Relaxed structures: Ba2Zn2SiPb

Shear strain was applied to Ba2Zn2SiPb between [1-100] and [11-20]. The strain is the decrease of the right angle between them, in hundredths of a radian. Only the atoms relaxed in the strained cells.

Ba2Zn2SiPb (P-6m2), relaxed in optB86b-vdW (VASP):
{"group": "P-6m2", "cell": {"a": 4.585, "c": 9.733}, "sites": [["Ba", "2g", 0, 0, 0.237], ["Pb", "1d", "1/3", "2/3", 0.5], ["Si", "1e", "2/3", "1/3", 0], ["Zn", "1c", "1/3", "2/3", 0], ["Zn", "1f", "2/3", "1/3", 0.5]]}

Ba2Zn2SiPb (P-6m2), relaxed in N12 (VASP):
{"group": "P-6m2", "cell": {"a": 4.571, "c": 9.607}, "sites": [["Ba", "2g", 0, 0, 0.232], ["Pb", "1d", "1/3", "2/3", 0.5], ["Si", "1e", "2/3", "1/3", 0], ["Zn", "1c", "1/3", "2/3", 0], ["Zn", "1f", "2/3", "1/3", 0.5]]}

Ba2Zn2SiPb (P-6m2), relaxed in r2SCAN+rVV10 (our DFT code):
{"group": "P-6m2", "cell": {"a": 4.557, "c": 9.843}, "sites": [["Ba", "2g", 0, 0, 0.238], ["Pb", "1d", "1/3", "2/3", 0.5], ["Si", "1e", "2/3", "1/3", 0], ["Zn", "1c", "1/3", "2/3", 0], ["Zn", "1f", "2/3", "1/3", 0.5]]}

Ba2Zn2SiPb (P-6m2), relaxed in TM (VASP):
{"group": "P-6m2", "cell": {"a": 4.549, "c": 9.702}, "sites": [["Ba", "2g", 0, 0, 0.2363], ["Pb", "1d", "1/3", "2/3", 0.5], ["Si", "1e", "2/3", "1/3", 0], ["Zn", "1c", "1/3", "2/3", 0], ["Zn", "1f", "2/3", "1/3", 0.5]]}

Ba2Zn2SiPb (P-6m2), +0.75% shear strain between [1-100] and [11-20], relaxed in r2SCAN (our DFT code):
{"group": "Pm", "cell": {"a": 4.559, "b": 9.949, "c": 4.574, "beta": 119.68}, "sites": [["Ba", "2c", 0, 0.2373, 0.0005], ["Pb", "1b", 0.3333, 0.5, 0.6669], ["Si", "1a", 0.6667, 0, 0.3341], ["Zn", "1a", 0.3333, 0, 0.6657], ["Zn", "1b", 0.6667, 0.5, 0.3323]]}

Ba2Zn2SiPb (P-6m2), +0.75% shear strain between [1-100] and [11-20], relaxed in PBEsol (our DFT code):
{"group": "Pm", "cell": {"a": 4.521, "b": 9.737, "c": 4.536, "beta": 119.68}, "sites": [["Ba", "2c", 0, 0.2364, 0.0005], ["Pb", "1b", 0.3333, 0.5, 0.6669], ["Si", "1a", 0.6667, 0, 0.334], ["Zn", "1a", 0.3333, 0, 0.666], ["Zn", "1b", 0.6667, 0.5, 0.3321]]}

Ba2Zn2SiPb (P-6m2), +0.75% shear strain between [1-100] and [11-20], relaxed in N12 (VASP):
{"group": "Pm", "cell": {"a": 4.555, "b": 9.611, "c": 4.57, "beta": 119.68}, "sites": [["Ba", "2c", 0, 0.232, 0.0007], ["Pb", "1b", 0.3333, 0.5, 0.6669], ["Si", "1a", 0.6667, 0, 0.334], ["Zn", "1a", 0.3333, 0, 0.6659], ["Zn", "1b", 0.6666, 0.5, 0.3318]]}

Ba2Zn2SiPb (P-6m2), +0.75% shear strain between [1-100] and [11-20], relaxed in r2SCAN+rVV10 (our DFT code):
{"group": "Pm", "cell": {"a": 4.542, "b": 9.843, "c": 4.557, "beta": 119.68}, "sites": [["Ba", "2c", 0, 0.238, 0.0005], ["Pb", "1b", 0.3333, 0.5, 0.6669], ["Si", "1a", 0.6667, 0, 0.3341], ["Zn", "1a", 0.3333, 0, 0.6658], ["Zn", "1b", 0.6667, 0.5, 0.3322]]}

Ba2Zn2SiPb (P-6m2), +0.75% shear strain between [1-100] and [11-20], relaxed in HSE06 (our DFT code):
{"group": "Pm", "cell": {"a": 4.602, "b": 9.831, "c": 4.617, "beta": 119.68}, "sites": [["Ba", "2c", 0, 0.2388, 0.0005], ["Pb", "1b", 0.3333, 0.5, 0.6672], ["Si", "1a", 0.6667, 0, 0.3338], ["Zn", "1a", 0.3333, 0, 0.6654], ["Zn", "1b", 0.6666, 0.5, 0.3326]]}

Ba2Zn2SiPb (P-6m2), +1.5% shear strain between [1-100] and [11-20], relaxed in r2SCAN (our DFT code):
{"group": "Pm", "cell": {"a": 4.544, "b": 9.949, "c": 4.574, "beta": 119.35}, "sites": [["Ba", "2c", 0, 0.2373, 0.0009], ["Pb", "1b", 0.3333, 0.5, 0.6672], ["Si", "1a", 0.6668, 0, 0.3349], ["Zn", "1a", 0.3331, 0, 0.6647], ["Zn", "1b", 0.6667, 0.5, 0.3313]]}

Ba2Zn2SiPb (P-6m2), +1.5% shear strain between [1-100] and [11-20], relaxed in PBEsol (our DFT code):
{"group": "Pm", "cell": {"a": 4.506, "b": 9.737, "c": 4.536, "beta": 119.35}, "sites": [["Ba", "2c", 0, 0.2363, 0.001], ["Pb", "1b", 0.3334, 0.5, 0.6672], ["Si", "1a", 0.6668, 0, 0.3347], ["Zn", "1a", 0.3332, 0, 0.6653], ["Zn", "1b", 0.6667, 0.5, 0.3308]]}

Ba2Zn2SiPb (P-6m2), +1.5% shear strain between [1-100] and [11-20], relaxed in N12 (VASP):
{"group": "Pm", "cell": {"a": 4.54, "b": 9.611, "c": 4.57, "beta": 119.35}, "sites": [["Ba", "2c", 0, 0.2319, 0.0014], ["Pb", "1b", 0.3333, 0.5, 0.667], ["Si", "1a", 0.6668, 0, 0.3348], ["Zn", "1a", 0.3333, 0, 0.6653], ["Zn", "1b", 0.6665, 0.5, 0.3302]]}

Ba2Zn2SiPb (P-6m2), +1.5% shear strain between [1-100] and [11-20], relaxed in r2SCAN+rVV10 (our DFT code):
{"group": "Pm", "cell": {"a": 4.528, "b": 9.843, "c": 4.557, "beta": 119.35}, "sites": [["Ba", "2c", 0, 0.2379, 0.0009], ["Pb", "1b", 0.3334, 0.5, 0.6672], ["Si", "1a", 0.6668, 0, 0.3349], ["Zn", "1a", 0.3331, 0, 0.6649], ["Zn", "1b", 0.6667, 0.5, 0.3311]]}

Ba2Zn2SiPb (P-6m2), +1.5% shear strain between [1-100] and [11-20], relaxed in HSE06 (our DFT code):
{"group": "Pm", "cell": {"a": 4.587, "b": 9.831, "c": 4.618, "beta": 119.35}, "sites": [["Ba", "2c", 0, 0.2387, 0.001], ["Pb", "1b", 0.3334, 0.5, 0.6678], ["Si", "1a", 0.6668, 0, 0.3343], ["Zn", "1a", 0.3332, 0, 0.6642], ["Zn", "1b", 0.6665, 0.5, 0.3317]]}

Ba2Zn2SiPb (P-6m2), +2.25% shear strain between [1-100] and [11-20], relaxed in r2SCAN (our DFT code):
{"group": "Pm", "cell": {"a": 4.529, "b": 9.949, "c": 4.574, "beta": 119.03}, "sites": [["Ba", "2c", 0, 0.2373, 0.0014], ["Pb", "1b", 0.3334, 0.5, 0.6675], ["Si", "1a", 0.667, 0, 0.3358], ["Zn", "1a", 0.3329, 0, 0.6636], ["Zn", "1b", 0.6667, 0.5, 0.3303]]}

Ba2Zn2SiPb (P-6m2), +2.25% shear strain between [1-100] and [11-20], relaxed in PBEsol (our DFT code):
{"group": "Pm", "cell": {"a": 4.492, "b": 9.737, "c": 4.536, "beta": 119.03}, "sites": [["Ba", "2c", 0, 0.2362, 0.0015], ["Pb", "1b", 0.3334, 0.5, 0.6674], ["Si", "1a", 0.6669, 0, 0.3355], ["Zn", "1a", 0.333, 0, 0.6645], ["Zn", "1b", 0.6666, 0.5, 0.3295]]}

Ba2Zn2SiPb (P-6m2), +2.25% shear strain between [1-100] and [11-20], relaxed in optB86b-vdW (VASP):
{"group": "Pm", "cell": {"a": 4.541, "b": 9.734, "c": 4.586, "beta": 119.03}, "sites": [["Ba", "2c", 0, 0.237, 0.0015], ["Pb", "1b", 0.3333, 0.5, 0.6674], ["Si", "1a", 0.667, 0, 0.3354], ["Zn", "1a", 0.3329, 0, 0.664], ["Zn", "1b", 0.6667, 0.5, 0.3302]]}

Ba2Zn2SiPb (P-6m2), +2.25% shear strain between [1-100] and [11-20], relaxed in N12 (VASP):
{"group": "Pm", "cell": {"a": 4.525, "b": 9.611, "c": 4.57, "beta": 119.03}, "sites": [["Ba", "2c", 0.0001, 0.2317, 0.002], ["Pb", "1b", 0.3332, 0.5, 0.6671], ["Si", "1a", 0.6671, 0, 0.3356], ["Zn", "1a", 0.3332, 0, 0.6647], ["Zn", "1b", 0.6663, 0.5, 0.3286]]}

Ba2Zn2SiPb (P-6m2), +2.25% shear strain between [1-100] and [11-20], relaxed in r2SCAN+rVV10 (our DFT code):
{"group": "Pm", "cell": {"a": 4.513, "b": 9.843, "c": 4.557, "beta": 119.03}, "sites": [["Ba", "2c", 0, 0.2379, 0.0014], ["Pb", "1b", 0.3334, 0.5, 0.6674], ["Si", "1a", 0.667, 0, 0.3358], ["Zn", "1a", 0.3329, 0, 0.664], ["Zn", "1b", 0.6667, 0.5, 0.33]]}

Ba2Zn2SiPb (P-6m2), +2.25% shear strain between [1-100] and [11-20], relaxed in HSE06 (our DFT code):
{"group": "Pm", "cell": {"a": 4.573, "b": 9.831, "c": 4.618, "beta": 119.03}, "sites": [["Ba", "2c", 0.0001, 0.2385, 0.0016], ["Pb", "1b", 0.3334, 0.5, 0.6683], ["Si", "1a", 0.667, 0, 0.3348], ["Zn", "1a", 0.3329, 0, 0.6629], ["Zn", "1b", 0.6664, 0.5, 0.3308]]}
